Relaxed structures: Ni2PBr

In Ni2PBr, every P atom was replaced by N, As or Sb. Each began in the structure of Ni2PBr, and the atoms and the lattice relaxed within its symmetry.

Ni2AsBr (P-6m2), unstable to distortion according to a learned potential, relaxed in PBEsol (Quantum ESPRESSO):
{"group": "P-6m2", "cell": {"a": 3.548, "c": 5.783}, "sites": [["As", "1b", 0, 0, 0.5], ["Br", "1c", "1/3", "2/3", 0], ["Ni", "2i", "2/3", "1/3", 0.2902]]}

Ni2AsBr (P-6m2), held on the lattice of Ni2PBr, relaxed in PBEsol (Quantum ESPRESSO):
{"group": "P-6m2", "cell": {"a": 3.333, "c": 6.125}, "sites": [["As", "1b", 0, 0, 0.5], ["Br", "1c", "1/3", "2/3", 0], ["Ni", "2i", "2/3", "1/3", 0.2891]]}
